TeMoSe6 (P4/mmm)

TeMoSe6 was modelled from WMoO6 (P4/mmm; itself made from WO3 by substitution) by replacing W by Te, then replacing O by Se.

How was it computed?
We optimised the atoms and lattice with plane-wave PBE in VASP, keeping the symmetry. For comparison we relaxed it with the machine-learned potential PET-MAD-S 1.6.

Computing times, on virtual CPUs of a shared server
Method | k-points | One run
PBE (VASP) | 6×6×8 | 3.1 min on 2 CPUs
r2SCAN+rVV10 (VASP) | 6×6×8 | 4.5 min on 4 CPUs
PET-MAD-S 1.6 | n/a | under 1 s on 1 CPU
One run is the wall time to compute the 8-atom cell from scratch, at fixed geometry with those k-points, plus any analysis of its bands, orbitals and charges, which differs between methods.

A machine-learned potential finds that this structure, once disturbed, distorts and gains at least 534 meV per atom. The density of states is a broadened average over interpolated bands, and can be 20% or more from the value at the Fermi level itself.

Where are the atoms?
The crystal is tetragonal (P4/mmm). Its primitive cell in POSCAR format:
TeMoSe6
1.0
7.4438 0 0
0 7.4438 0
0 0 5.1986
Se Mo Te
6 1 1
Direct
0.7326 0.7326 0
0.2674 0.7326 0
0 0 0.5
0.2674 0.2674 0
0.7326 0.2674 0
0.5 0.5 0.5
0.5 0.5 0
0 0 0

What is known of its stability?
At 0 K, PET-MAD-S 1.6 finds it unstable, with imaginary vibration at the zone centre (down to 155i cm⁻¹). In PBE it is unstable against its elements.

What does the calculation predict?
Property | Method and value
Formation energy (eV/atom) | PBE gives 0.444
Volume per atom (Å³) | PBE gives 36.01, PET-MAD-S 1.6 gives 34.27
Density of states at E_F (states/eV per atom) | PBE gives 0.72

It has no band gap in PBE, and the states at the Fermi level are mainly Se p.